Relaxed structures: Co8Pt

A uniaxial stress strained Co8Pt along [110]. Positive strain is tensile. Indices refer to the conventional cell of the ordered crystal (I4/mmm). On the cubic axes of the simpler crystal in which Co and Pt aren't told apart, [110] is of the type <100>. The atoms and the rest of the lattice relaxed, so that the only stress is the imposed one.

Co8Pt (I4/mmm), -0.5% uniaxial strain along [110], spin-polarized, relaxed in PBEsol (VASP):
{"group": "Fmmm", "cell": {"a": 3.533, "b": 10.531, "c": 10.604}, "sites": [["Co", "8h", 0, 0.1735, 0.5], ["Co", "8i", 0, 0, 0.3268], ["Co", "16m", 0, 0.1697, 0.1698], ["Pt", "4a", 0, 0, 0]]}

Co8Pt (I4/mmm), +0.5% uniaxial strain along [110], spin-polarized, relaxed in PBEsol (VASP):
{"group": "Fmmm", "cell": {"a": 3.52, "b": 10.564, "c": 10.637}, "sites": [["Co", "8h", 0, 0.1736, 0.5], ["Co", "8i", 0, 0, 0.3267], ["Co", "16m", 0, 0.1697, 0.1698], ["Pt", "4a", 0, 0, 0]]}

Co8Pt (I4/mmm), +1% uniaxial strain along [110], spin-polarized, relaxed in PBEsol (VASP):
{"group": "Fmmm", "cell": {"a": 3.514, "b": 10.545, "c": 10.69}, "sites": [["Co", "8h", 0, 0.1738, 0.5], ["Co", "8i", 0, 0, 0.3267], ["Co", "16m", 0, 0.1696, 0.1698], ["Pt", "4a", 0, 0, 0]]}

Co8Pt (I4/mmm), +1% uniaxial strain along [110], other dimensions held, spin-polarized, relaxed in PBEsol (VASP):
{"group": "Fmmm", "cell": {"a": 3.526, "b": 10.584, "c": 10.69}, "sites": [["Co", "8h", 0, 0.1737, 0.5], ["Co", "8i", 0, 0, 0.3267], ["Co", "16m", 0, 0.1696, 0.1698], ["Pt", "4a", 0, 0, 0]]}
